Relaxed structures: BaCa2F6

Films of BaCa2F6 with (10-10) faces were cut to different thicknesses. Each has the bulk's composition, and bare surfaces. Indices refer to the conventional cell of the ordered crystal (P-3m1). On the cubic axes of the simpler crystal in which Ca and Ba aren't told apart, (10-10) is of the type {211}. The in-plane lattice was held at the bulk's, and all atoms relaxed.

The (10-10) surface of BaCa2F6 (P-3m1), 3.5 Å film, relaxed in PBEsol (Quantum ESPRESSO):
9
Lattice="4.0345 0 0 0 9.7869 0 0 0 15.333" pbc="T T F"
F 0 0.278 6.345
F 2.017 7.359 6.769
F 0 3.598 6.874
Ca 0 8.161 7.348
Ba 2.017 4.893 7.666
Ca 0 1.626 7.985
F 0 6.189 8.459
F 2.017 2.428 8.564
F 0 9.509 8.988

The (10-10) surface of BaCa2F6 (P-3m1), 7.0 Å film, relaxed in PBEsol (Quantum ESPRESSO):
18
Lattice="4.0345 0 0 0 9.7869 0 0 0 18.8325" pbc="T T F"
F 0 3.748 6.389
F 0 9.365 6.603
Ca 0 1.608 7.082
Ba 2.017 4.923 7.523
F 2.017 7.397 7.65
F 2.017 2.184 7.742
Ca 0 8.259 8.514
F 0 5.863 8.881
F 0 0.816 9.113
F 2.017 8.971 9.719
F 2.017 3.924 9.952
Ca 2.017 1.528 10.319
F 0 7.603 11.091
F 0 2.39 11.183
Ba 0 4.864 11.309
Ca 2.017 8.178 11.751
F 2.017 0.422 12.229
F 2.017 6.039 12.443

The (10-10) surface of BaCa2F6 (P-3m1), 10.5 Å film, relaxed in PBEsol (Quantum ESPRESSO):
27
Lattice="4.0345 0 0 0 9.7869 0 0 0 22.332" pbc="T T F"
F 0 3.669 6.28
F 0 9.261 6.732
Ca 0 1.538 7.036
Ba 2.017 4.905 7.396
F 2.017 2.136 7.653
F 2.017 7.382 7.897
F 0 5.738 8.7
Ca 0 8.202 8.715
F 0 0.916 9.136
F 2.017 3.825 9.858
F 2.017 9.066 9.97
Ca 2.017 1.524 10.243
F 0 7.491 10.965
Ba 0 4.893 11.166
F 0 2.296 11.367
Ca 2.017 8.263 12.089
F 2.017 0.721 12.362
F 2.017 5.962 12.474
F 0 8.871 13.196
Ca 0 1.585 13.617
F 0 4.049 13.632
F 2.017 2.405 14.435
F 2.017 7.651 14.679
Ba 2.017 4.882 14.936
Ca 0 8.249 15.296
F 0 0.526 15.6
F 0 6.118 16.052

The (10-10) surface of BaCa2F6 (P-3m1), 14.0 Å film, relaxed in PBEsol (Quantum ESPRESSO):
36
Lattice="4.0345 0 0 0 9.7869 0 0 0 25.8315" pbc="T T F"
F 0 3.668 6.27
F 0 9.228 6.765
Ca 0 1.516 7.02
Ba 2.017 4.923 7.361
F 2.017 2.121 7.609
F 2.017 7.392 7.987
F 0 5.75 8.669
Ca 0 8.218 8.792
F 0 0.89 9.121
F 2.017 3.792 9.79
F 2.017 9.069 10.076
Ca 2.017 1.505 10.243
Ba 0 4.88 11.081
F 0 7.524 11.086
F 0 2.257 11.328
Ca 2.017 8.255 12.243
F 2.017 5.906 12.299
F 2.017 0.799 12.438
F 0 8.988 13.393
F 0 3.881 13.532
Ca 0 1.532 13.588
F 2.017 7.53 14.503
F 2.017 2.263 14.745
Ba 2.017 4.907 14.75
Ca 0 8.282 15.588
F 0 0.718 15.756
F 0 5.995 16.041
F 2.017 8.897 16.71
Ca 2.017 1.569 17.039
F 2.017 4.037 17.163
F 0 2.395 17.845
F 0 7.666 18.223
Ba 0 4.864 18.47
Ca 2.017 8.271 18.812
F 2.017 0.559 19.066
F 2.017 6.119 19.561
